Relaxed structures: TaN

Films of TaN with (11-20) faces were cut to different thicknesses. Each has the bulk's composition, and bare surfaces. The in-plane lattice was held at the bulk's, and all atoms relaxed.

TaN (P-6m2), relaxed in LDA (GPAW):
{"group": "P-6m2", "cell": {"a": 2.904, "c": 2.848}, "sites": [["N", "1e", "2/3", "1/3", 0], ["Ta", "1b", 0, 0, 0.5]]}

The (11-20) surface of TaN (P-6m2), 4.4 Å film, relaxed in LDA (GPAW):
6
Lattice="2.8478 0 0 0 5.0294 0 0 0 15.9133" pbc="T T F"
Ta 1.424 2.63 6.587
N 0 4.09 6.645
N 0 1.661 7.957
Ta 1.424 5.017 7.957
Ta 1.424 2.63 9.326
N 0 4.09 9.268

The (11-20) surface of TaN (P-6m2), 5.8 Å film, relaxed in LDA (GPAW):
8
Lattice="2.8478 0 0 0 5.0294 0 0 0 17.37" pbc="T T F"
Ta 1.424 2.63 6.61
N 0 4.072 6.675
Ta 1.424 0.006 7.922
N 0 1.675 7.921
Ta 1.424 2.52 9.448
N 0 4.189 9.449
N 0 1.557 10.695
Ta 1.424 0.115 10.76

The (11-20) surface of TaN (P-6m2), 5.8 Å film, relaxed in PBE (VASP):
8
Lattice="2.8997 0 0 0 5.1126 0 0 0 17.37" pbc="T T F"
Ta 1.45 2.68 6.58
N 0 4.143 6.631
Ta 1.45 0.003 7.907
N 0 1.695 7.896
Ta 1.45 2.56 9.463
N 0 4.252 9.474
N 0 1.587 10.739
Ta 1.45 0.123 10.79

The (11-20) surface of TaN (P-6m2), 7.3 Å film, relaxed in LDA (GPAW):
10
Lattice="2.8478 0 0 0 5.0294 0 0 0 18.8266" pbc="T T F"
Ta 1.424 2.621 6.597
N 0 4.067 6.678
Ta 1.424 0.002 7.932
N 0 1.669 7.939
Ta 1.424 2.525 9.413
N 0 4.227 9.413
Ta 1.424 0.002 10.895
N 0 1.669 10.887
N 0 4.067 12.149
Ta 1.424 2.621 12.23

The (11-20) surface of TaN (P-6m2), 7.3 Å film, relaxed in PBE (VASP):
10
Lattice="2.8997 0 0 0 5.1126 0 0 0 18.8266" pbc="T T F"
Ta 1.45 2.672 6.552
N 0 4.14 6.621
N 0 1.692 7.906
Ta 1.45 5.111 7.908
Ta 1.45 2.563 9.413
N 0 4.293 9.413
N 0 1.692 10.921
Ta 1.45 5.111 10.918
N 0 4.14 12.205
Ta 1.45 2.672 12.275

The (11-20) surface of TaN (P-6m2), 8.7 Å film, relaxed in LDA (GPAW):
12
Lattice="2.8478 0 0 0 5.0294 0 0 0 20.2833" pbc="T T F"
Ta 1.424 2.617 6.597
N 0 4.062 6.671
Ta 1.424 5.029 7.926
N 0 1.667 7.955
Ta 1.424 2.529 9.42
N 0 4.214 9.42
Ta 1.424 0.014 10.864
N 0 1.699 10.863
N 0 4.182 12.328
Ta 1.424 2.514 12.357
N 0 1.547 13.613
Ta 1.424 0.102 13.686

The (11-20) surface of TaN (P-6m2), 8.7 Å film, relaxed in PBE (VASP):
12
Lattice="2.8997 0 0 0 5.1126 0 0 0 20.2833" pbc="T T F"
Ta 1.45 2.667 6.539
N 0 4.136 6.601
N 0 1.691 7.911
Ta 1.45 5.108 7.89
Ta 1.45 2.567 9.408
N 0 4.281 9.41
Ta 1.45 0.011 10.876
N 0 1.724 10.873
Ta 1.45 2.552 12.394
N 0 4.247 12.372
Ta 1.45 0.111 13.744
N 0 1.58 13.683
